Relaxed structures: Bi2InS4Cl

Films of Bi2InS4Cl with (010) faces were cut to different thicknesses. Each has the bulk's composition, and bare surfaces. The in-plane lattice was held at the bulk's, and all atoms relaxed.

Bi2InS4Cl (C2/m), relaxed in HSE06 (doubtful: it relaxed to a cell whose proportions differ from the given one's by over 8%):
{"group": "C2/m", "cell": {"a": 12.702, "b": 3.882, "c": 9.551, "beta": 120.2}, "sites": [["Bi", "4i", 0.1971, 0, 0.7539], ["Cl", "2d", 0, 0.5, 0.5], ["In", "2a", 0, 0, 0], ["S", "4i", 0.118, 0.5, 0.9423], ["S", "4i", 0.1791, 0, 0.2907]]}

The (010) surface of Bi2InS4Cl (C2/m), 3.9 Å film, relaxed in r2SCAN:
16
Lattice="11.6233 -0.0967 0 -2.3516 8.5334 0 0 0 14.9481" pbc="T T F"
S 1.292 1.616 6.037
Cl -1.176 4.267 6.013
S 7.98 6.821 6.037
S 6.575 3.259 6.294
S 2.697 5.178 6.294
Bi 3.54 0.512 7.39
Bi 5.732 7.925 7.39
In 0 0 7.46
In 4.636 4.218 7.488
Bi 1.096 3.706 7.558
Bi 8.176 4.73 7.558
S 9.684 0.863 8.655
S -0.412 7.574 8.655
Cl 5.812 -0.048 8.935
S 3.344 2.602 8.911
S 5.928 5.834 8.911

The (010) surface of Bi2InS4Cl (C2/m), 3.9 Å film, relaxed in PBEsol:
16
Lattice="11.6628 -0.005 0 -2.2968 7.9898 0 0 0 14.9481" pbc="T T F"
Cl -1.148 3.995 5.942
S 1.398 1.536 6.001
S 7.969 6.448 6.001
S 6.562 2.896 6.36
S 2.804 5.089 6.36
In 0 0 7.388
Bi 3.562 0.378 7.408
Bi 5.804 7.607 7.408
Bi 1.121 3.615 7.54
Bi 8.245 4.37 7.54
In 4.683 3.992 7.56
S 9.784 1.092 8.588
S -0.417 6.893 8.588
S 3.285 2.456 8.947
S 6.081 5.529 8.947
Cl 5.831 -0.003 9.006

The (010) surface of Bi2InS4Cl (C2/m), 3.9 Å film, relaxed in HSE06:
16
Lattice="11.4246 -0.2692 0 -2.4321 9.238 0 0 0 14.9481" pbc="T T F"
S 1.15 1.702 6.075
Cl -1.216 4.619 6.145
S 7.842 7.267 6.075
S 6.486 3.715 6.225
S 2.507 5.254 6.225
Bi 3.479 0.697 7.368
In 4.496 4.484 7.428
Bi 5.513 8.272 7.368
In 0 0 7.52
Bi 1.017 3.788 7.58
Bi 7.976 5.181 7.58
S 9.435 0.5 8.723
S -0.443 8.469 8.723
Cl 5.712 -0.135 8.803
S 3.346 2.782 8.873
S 5.647 6.187 8.873

The (010) surface of Bi2InS4Cl (C2/m), 5.8 Å film, relaxed in r2SCAN:
24
Lattice="11.6233 -0.0967 0 -2.3516 8.5334 0 0 0 16.8961" pbc="T T F"
S 6.802 3.452 6.253
S 2.47 4.985 6.253
S 0.917 1.515 6.547
S 8.354 6.921 6.547
In 4.636 4.218 6.566
Bi 3.211 0.506 6.658
Bi 6.061 7.931 6.658
Cl -1.176 4.267 6.761
In 0 0 8.448
Cl 5.812 -0.048 8.448
S 9.171 1.1 8.448
S 3.668 2.436 8.448
Bi 1.111 3.769 8.448
Bi 8.16 4.668 8.448
S 5.604 6 8.448
S 0.1 7.336 8.448
Cl -1.176 4.267 10.135
Bi 3.211 0.506 10.238
Bi 6.061 7.931 10.238
S 0.917 1.515 10.349
In 4.636 4.218 10.33
S 8.354 6.921 10.349
S 6.802 3.452 10.643
S 2.47 4.985 10.643

The (010) surface of Bi2InS4Cl (C2/m), 5.8 Å film, relaxed in PBEsol:
24
Lattice="11.6628 -0.005 0 -2.2968 7.9898 0 0 0 16.8961" pbc="T T F"
S 6.831 3.152 6.242
S 2.535 4.833 6.242
S 1.006 1.428 6.543
S 8.36 6.557 6.543
In 4.683 3.992 6.573
Bi 3.28 0.35 6.672
Bi 6.087 7.635 6.672
Cl -1.148 3.995 6.754
In 0 0 8.448
Cl 5.831 -0.003 8.448
S 9.244 1.312 8.448
S 3.678 2.319 8.448
Bi 1.174 3.649 8.448
Bi 8.192 4.336 8.448
S 5.688 5.665 8.448
S 0.122 6.673 8.448
Cl -1.148 3.995 10.142
Bi 3.28 0.35 10.225
Bi 6.087 7.635 10.225
In 4.683 3.992 10.323
S 1.006 1.428 10.353
S 8.36 6.557 10.353
S 6.831 3.152 10.654
S 2.535 4.833 10.654

The (010) surface of Bi2InS4Cl (C2/m), 5.8 Å film, relaxed in HSE06:
24
Lattice="11.4246 -0.2692 0 -2.4321 9.238 0 0 0 16.8961" pbc="T T F"
S 6.696 3.862 6.301
S 2.296 5.106 6.301
S 0.823 1.581 6.554
In 4.496 4.484 6.6
S 8.169 7.388 6.554
Bi 3.13 0.66 6.67
Bi 5.863 8.308 6.67
Cl -1.216 4.619 6.788
Cl 5.712 -0.135 8.448
In 0 0 8.448
S 8.979 0.794 8.448
S 3.606 2.555 8.448
Bi 0.993 3.873 8.448
Bi 7.999 5.096 8.448
S 5.387 6.414 8.448
S 0.014 8.175 8.448
Cl -1.216 4.619 10.108
Bi 3.13 0.66 10.226
Bi 5.863 8.308 10.226
S 0.823 1.581 10.342
In 4.496 4.484 10.296
S 8.169 7.388 10.342
S 6.696 3.862 10.595
S 2.296 5.106 10.595

The (010) surface of Bi2InS4Cl (C2/m), 7.8 Å film, relaxed in r2SCAN:
32
Lattice="11.6233 -0.0967 0 -2.3516 8.5334 0 0 0 18.8442" pbc="T T F"
S 6.703 3.339 5.913
S 2.569 5.098 5.913
S 1.126 1.572 6.164
Cl -1.176 4.267 6.201
S 8.145 6.864 6.164
In 4.636 4.218 6.838
Bi 3.466 0.465 6.97
Bi 5.805 7.972 6.97
Bi 1.183 3.804 7.625
Bi 8.089 4.633 7.625
In 0 0 7.792
S 9.458 0.938 8.543
S 3.599 2.582 8.466
S 5.672 5.854 8.466
S -0.186 7.499 8.543
Cl 5.812 -0.048 8.558
S 6.801 3.184 10.302
Cl -1.176 4.267 10.286
S 2.47 5.253 10.302
S 1.037 1.636 10.378
S 8.235 6.801 10.378
In 4.636 4.218 11.052
Bi 3.453 0.415 11.219
Bi 5.818 8.022 11.219
Bi 1.169 3.754 11.874
Bi 8.102 4.683 11.874
In 0 0 12.006
Cl 5.812 -0.048 12.643
S 3.51 2.646 12.68
S 5.762 5.791 12.68
S 9.556 0.783 12.931
S -0.284 7.654 12.931

The (010) surface of Bi2InS4Cl (C2/m), 7.8 Å film, relaxed in PBEsol:
32
Lattice="11.6628 -0.005 0 -2.2968 7.9898 0 0 0 18.8442" pbc="T T F"
S 6.708 2.966 6.019
S 2.658 5.018 6.019
S 1.188 1.51 6.274
Cl -1.148 3.995 6.276
S 8.178 6.475 6.274
In 4.683 3.992 6.902
Bi 3.498 0.381 7.026
Bi 5.868 7.604 7.026
Bi 1.206 3.773 7.753
Bi 8.16 4.212 7.753
In 0 0 7.908
S 9.459 1.145 8.569
S 3.586 2.478 8.585
S 5.78 5.506 8.585
S -0.093 6.84 8.569
Cl 5.831 -0.003 8.673
Cl -1.148 3.995 10.171
S 1.097 1.514 10.259
S 6.887 2.842 10.275
S 2.479 5.143 10.275
S 8.269 6.471 10.259
In 4.683 3.992 10.936
Bi 3.477 0.219 11.091
Bi 5.889 7.766 11.091
Bi 1.185 3.612 11.819
Bi 8.181 4.373 11.819
In 0 0 11.942
Cl 5.831 -0.003 12.568
S 3.495 2.482 12.57
S 5.871 5.502 12.57
S 9.638 1.021 12.825
S -0.272 6.964 12.825

The (010) surface of Bi2InS4Cl (C2/m), 7.8 Å film, relaxed in HSE06:
32
Lattice="11.4246 -0.2692 0 -2.4321 9.238 0 0 0 18.8442" pbc="T T F"
S 6.594 3.789 5.894
S 2.399 5.18 5.894
S 1.042 1.678 6.106
S 7.951 7.291 6.106
Cl -1.216 4.619 6.274
Bi 3.413 0.636 6.935
In 4.496 4.484 6.857
Bi 5.579 8.333 6.935
Bi 1.097 3.86 7.608
Bi 7.895 5.109 7.608
In 0 0 7.658
Cl 5.712 -0.135 8.428
S 3.559 2.721 8.422
S 5.434 6.247 8.422
S 9.271 0.582 8.532
S -0.278 8.387 8.532
S 6.65 3.633 10.312
S 2.342 5.336 10.312
S 0.938 1.763 10.422
Cl -1.216 4.619 10.416
S 8.055 7.206 10.422
Bi 3.399 0.625 11.236
In 4.496 4.484 11.187
Bi 5.594 8.344 11.236
Bi 1.083 3.849 11.909
Bi 7.909 5.12 11.909
In 0 0 11.987
Cl 5.712 -0.135 12.571
S 3.455 2.806 12.739
S 5.538 6.162 12.739
S 9.327 0.426 12.95
S -0.334 8.542 12.95

The (010) surface of Bi2InS4Cl (C2/m), 9.7 Å film, relaxed in r2SCAN:
40
Lattice="11.6233 -0.0967 0 -2.3516 8.5334 0 0 0 20.7923" pbc="T T F"
S 6.796 3.426 6.043
S 2.475 5.011 6.043
Cl -1.176 4.267 6.541
S 0.873 1.528 6.554
S 8.399 6.909 6.554
Bi 3.231 0.512 6.712
In 4.636 4.218 6.699
Bi 6.041 7.925 6.712
Bi 1.178 3.878 8.034
Bi 8.094 4.559 8.034
Cl 5.812 -0.048 8.155
S 9.231 1.161 8.387
S 3.62 2.514 8.388
S 5.652 5.923 8.388
S 0.041 7.275 8.387
In 0 0 8.456
Bi 3.415 0.149 10.396
S 1.08 1.414 10.396
S 6.807 3.226 10.396
In 4.636 4.218 10.396
Cl -1.176 4.267 10.396
S 2.465 5.21 10.396
S 8.192 7.022 10.396
Bi 5.857 8.288 10.396
In 0 0 12.337
S 9.231 1.161 12.405
S 3.62 2.514 12.404
S 5.652 5.923 12.404
S 0.041 7.275 12.405
Cl 5.812 -0.048 12.637
Bi 1.178 3.878 12.759
Bi 8.094 4.559 12.759
Bi 3.231 0.512 14.081
In 4.636 4.218 14.093
Bi 6.041 7.925 14.081
S 0.873 1.528 14.239
S 8.399 6.909 14.239
Cl -1.176 4.267 14.251
S 6.796 3.426 14.749
S 2.475 5.011 14.749

The (010) surface of Bi2InS4Cl (C2/m), 9.7 Å film, relaxed in PBEsol:
40
Lattice="11.6628 -0.005 0 -2.2968 7.9898 0 0 0 20.7923" pbc="T T F"
S 6.811 3.106 6.098
S 2.555 4.879 6.098
S 0.948 1.428 6.548
Cl -1.148 3.995 6.522
S 8.418 6.557 6.548
Bi 3.275 0.387 6.749
Bi 6.091 7.598 6.749
In 4.683 3.992 6.769
Bi 1.194 3.76 8.071
Bi 8.172 4.225 8.071
Cl 5.831 -0.003 8.3
S 9.307 1.355 8.392
S 0.059 6.63 8.392
In 0 0 8.495
S 3.607 2.375 8.472
S 5.759 5.61 8.472
Bi 8.119 0.064 10.396
S 1.177 1.33 10.396
S 6.887 2.948 10.396
Cl -1.148 3.995 10.396
In 4.683 3.992 10.396
S 2.479 5.037 10.396
S 8.19 6.654 10.396
Bi 1.247 7.921 10.396
In 0 0 12.298
S 3.607 2.375 12.321
S 5.759 5.61 12.321
S 9.307 1.355 12.4
S 0.059 6.63 12.4
Cl 5.831 -0.003 12.492
Bi 1.194 3.76 12.721
Bi 8.172 4.225 12.721
Bi 3.275 0.387 14.043
In 4.683 3.992 14.023
Bi 6.091 7.598 14.043
S 0.948 1.428 14.244
S 8.418 6.557 14.244
Cl -1.148 3.995 14.271
S 6.811 3.106 14.694
S 2.555 4.879 14.694

The (010) surface of Bi2InS4Cl (C2/m), 9.7 Å film, relaxed in HSE06:
40
Lattice="11.4246 -0.2692 0 -2.4321 9.238 0 0 0 20.7923" pbc="T T F"
S 6.696 3.843 6.1
S 2.297 5.126 6.1
S 0.786 1.609 6.567
Cl -1.216 4.619 6.645
S 8.206 7.36 6.567
Bi 3.168 0.67 6.717
In 4.496 4.484 6.726
Bi 5.825 8.299 6.717
Cl 5.712 -0.135 8.067
Bi 1.075 3.935 8.074
Bi 7.917 5.034 8.074
In 0 0 8.435
S 9.022 0.823 8.407
S 3.578 2.654 8.372
S 5.414 6.315 8.372
S -0.03 8.146 8.407
Bi 3.316 0.403 10.396
S 0.964 1.51 10.396
S 6.694 3.649 10.396
In 4.496 4.484 10.396
Cl -1.216 4.619 10.396
S 2.298 5.32 10.396
S 8.028 7.459 10.396
Bi 5.676 8.566 10.396
In 0 0 12.358
S 9.022 0.823 12.385
S 3.578 2.654 12.42
S 5.414 6.315 12.42
S -0.03 8.146 12.385
Cl 5.712 -0.135 12.725
Bi 1.075 3.935 12.718
Bi 7.917 5.034 12.718
Bi 3.168 0.67 14.076
In 4.496 4.484 14.066
Cl -1.216 4.619 14.148
Bi 5.825 8.299 14.076
S 0.786 1.609 14.226
S 8.206 7.36 14.226
S 6.696 3.843 14.692
S 2.297 5.126 14.692
